Relaxed structures: Fe6Co2PtNi

The amount of Al in Fe6Co2PtNi was varied, by putting it in place of one Fe atom (next to 8 Fe) in cells of 50, 20 and 10 atoms. In each cell the atoms and the lattice relaxed.

Fe6Co2PtNi (P4mm), spin-polarized, relaxed in optB86b-vdW (VASP):
{"group": "P4mm", "cell": {"a": 2.757, "c": 15.446}, "sites": [["Co", "1b", 0.5, 0.5, 0.1964], ["Co", "1b", 0.5, 0.5, 0.3814], ["Fe", "1a", 0, 0, 0.1023], ["Fe", "1a", 0, 0, 0.2895], ["Fe", "1a", 0, 0, 0.4788], ["Fe", "1a", 0, 0, 0.715], ["Fe", "1a", 0, 0, 0.9137], ["Fe", "1b", 0.5, 0.5, 0.0077], ["Ni", "1b", 0.5, 0.5, 0.8188], ["Pt", "1b", 0.5, 0.5, 0.5965]]}

Al substituting for Fe (next to 8 Fe) in Fe6Co2PtNi (P4mm), 3.33% Al, spin-polarized, relaxed in PBEsol (our DFT code):
{"group": "P4", "cell": {"a": 6.076, "c": 15.662}, "sites": [["Al", "1b", 0.5, 0.5, 0.0082], ["Co", "1b", 0.5, 0.5, 0.1973], ["Co", "1b", 0.5, 0.5, 0.3813], ["Co", "4d", 0.0997, 0.2991, 0.1979], ["Co", "4d", 0.1002, 0.2998, 0.3812], ["Fe", "1a", 0, 0, 0.1025], ["Fe", "1a", 0, 0, 0.2908], ["Fe", "1a", 0, 0, 0.4793], ["Fe", "1a", 0, 0, 0.7129], ["Fe", "1a", 0, 0, 0.9142], ["Fe", "4d", 0.1057, 0.3017, 0.0085], ["Fe", "4d", 0.194, 0.6011, 0.9112], ["Fe", "4d", 0.1956, 0.6013, 0.1052], ["Fe", "4d", 0.1997, 0.5999, 0.4793], ["Fe", "4d", 0.1998, 0.5994, 0.2909], ["Fe", "4d", 0.2003, 0.5983, 0.7134], ["Ni", "1b", 0.5, 0.5, 0.8177], ["Ni", "4d", 0.1004, 0.2971, 0.8159], ["Pt", "1b", 0.5, 0.5, 0.5961], ["Pt", "4d", 0.1, 0.3, 0.5963]]}

Al substituting for Fe (next to 8 Fe) in Fe6Co2PtNi (P4mm), 8.33% Al, spin-polarized, relaxed in PBEsol (our DFT code):
20
Lattice="-2.6789 2.6789 0 -2.6789 -2.6789 0 2.6789 0 16.1441" pbc="T T T"
Al -1.339 -1.339 0.141
Fe -1.339 1.339 0.164
Fe -2.679 0 1.758
Fe 0 0 1.758
Co -1.339 -1.339 3.241
Co -1.339 1.339 3.254
Fe -2.679 0 4.733
Fe 0 0 4.733
Co -1.339 -1.339 6.166
Co -1.339 1.339 6.171
Fe -2.679 0 7.745
Fe 0 0 7.745
Pt -1.339 -1.339 9.607
Pt -1.339 1.339 9.612
Fe -2.679 0 11.468
Fe 0 0 11.468
Ni -1.339 -1.339 13.105
Ni -1.339 1.339 13.101
Fe -2.679 0 14.663
Fe 0 0 14.663

Al substituting for Fe (next to 8 Fe) in Fe6Co2PtNi (P4mm), 16.7% Al, spin-polarized, relaxed in PBEsol (our DFT code):
10
Lattice="2.6743 0 0 0 2.6743 0 0 0 16.2758" pbc="T T T"
Al 1.337 1.337 0.153
Fe 0 0 1.806
Co 1.337 1.337 3.319
Fe 0 0 4.791
Co 1.337 1.337 6.231
Fe 0 0 7.811
Pt 1.337 1.337 9.675
Fe 0 0 11.539
Ni 1.337 1.337 13.173
Fe 0 0 14.743

Al substituting for Fe (next to 8 Fe) in Fe6Co2PtNi (P4mm), 16.7% Al, spin-polarized, relaxed in optB86b-vdW (VASP):
10
Lattice="2.6905 0 0 0 2.6905 0 0 0 16.3713" pbc="T T T"
Al 1.345 1.345 0.156
Fe 0 0 1.815
Co 1.345 1.345 3.341
Fe 0 0 4.817
Co 1.345 1.345 6.262
Fe 0 0 7.852
Pt 1.345 1.345 9.73
Fe 0 0 11.609
Ni 1.345 1.345 13.253
Fe 0 0 14.837

Al substituting for Fe (next to 8 Fe) in Fe6Co2PtNi (P4mm), 16.7% Al, spin-polarized, relaxed in HISS (our DFT code) (doubtful):
10
Lattice="2.8925 0 0 0 2.8925 0 0 0 15.6344" pbc="T T T"
Al 1.446 1.446 0.219
Fe 0 0 1.851
Co 1.446 1.446 3.256
Fe 0 0 4.629
Co 1.446 1.446 6.113
Fe 0 0 7.505
Pt 1.446 1.446 9.12
Fe 0 0 10.974
Ni 1.446 1.446 12.599
Fe 0 0 14.089

Al substituting for Fe (next to 8 Fe) in Fe6Co2PtNi (P4mm), 16.7% Al, spin-polarized, relaxed in HSE06 (our DFT code) (doubtful):
10
Lattice="2.8109 0 0 0 2.8109 0 0 0 16.1896" pbc="T T T"
Al 1.405 1.405 0.202
Fe 0 0 1.944
Co 1.405 1.405 3.392
Fe 0 0 4.848
Co 1.405 1.405 6.346
Fe 0 0 7.784
Pt 1.405 1.405 9.536
Fe 0 0 11.375
Ni 1.405 1.405 12.868
Fe 0 0 14.558
